Tetragonal Ba2Pd from first principles

This crystal was built from Sr2Pd (I4/mmm) by replacing Sr by Ba.

How was it computed?
The geometry is from r2SCAN (our DFT code, 500 eV cutoff) under symmetry constraints. Values from the hybrid HSE06 (our DFT code), PBEsol (our DFT code) and the machine-learned potential MACE-MPA-0 follow a separate relaxation.

Computing times, on virtual CPUs of a shared AMD EPYC server
Method | k-points | One run
r2SCAN (our DFT code) | 9×9×9 | 43 s on 1 CPU
r2SCAN (VASP) | 9×9×9 | not given
PBEsol (our DFT code) | 9×9×9 | 26 s on 1 CPU
r2SCAN-L (VASP) | 9×9×9 | not given
LAK (VASP) | 9×9×9 | not given
HSE06 (our DFT code) | 9×9×9 | 30 s on 8 CPUs
MACE-MPA-0 | n/a | under 1 s on 1 CPU
One run is the wall time to compute the 3-atom cell from scratch, at fixed geometry with those k-points, plus any analysis of its bands, orbitals and charges, which differs between methods.

What does the calculation predict?
Formation energy (eV/atom): r2SCAN gives −0.386, HSE06 gives −0.435, PBEsol gives −0.341, MACE-MPA-0 gives −0.366
Volume per atom (Å³): r2SCAN gives 40.27, HSE06 gives 40.93, PBEsol gives 37.26, MACE-MPA-0 gives 41.47
Bulk modulus (GPa): HSE06 gives 18, PBEsol gives 20, MACE-MPA-0 gives 16
Shear modulus (GPa): HSE06 gives 6, PBEsol gives 8, MACE-MPA-0 gives 8
Debye temperature from elasticity (K): HSE06 gives 101, PBEsol gives 118, MACE-MPA-0 gives 120
Highest TO phonon at Γ (cm⁻¹): r2SCAN gives 99, HSE06 gives 98, PBEsol gives 102, MACE-MPA-0 gives 98

It has no band gap in r2SCAN. It has none in HSE06 either.

What is known of its stability?
At 0 K, r2SCAN finds no imaginary vibration at the zone centre.

Where are the atoms?
Tetragonal, I4/mmm (No. 139), with a = 3.951 Å, c = 15.482 Å
Ba 4e (0, 0, 0.3810)
Pd 2a (0, 0, 0)